Relaxed structures: MnFePdNi

In MnFePdNi, every Pd atom was replaced by Co or Pt. Each began in the structure of MnFePdNi, and the atoms and the lattice relaxed within its symmetry.

MnFeCoNi (P4mm), held on the lattice of MnFePdNi, spin-polarized, relaxed in PBEsol (VASP):
{"group": "P4mm", "cell": {"a": 2.671, "c": 6.999}, "sites": [["Co", "1b", 0.5, 0.5, 0.2611], ["Fe", "1a", 0, 0, 0.4932], ["Mn", "1a", 0, 0, 0.0053], ["Ni", "1b", 0.5, 0.5, 0.7403]]}
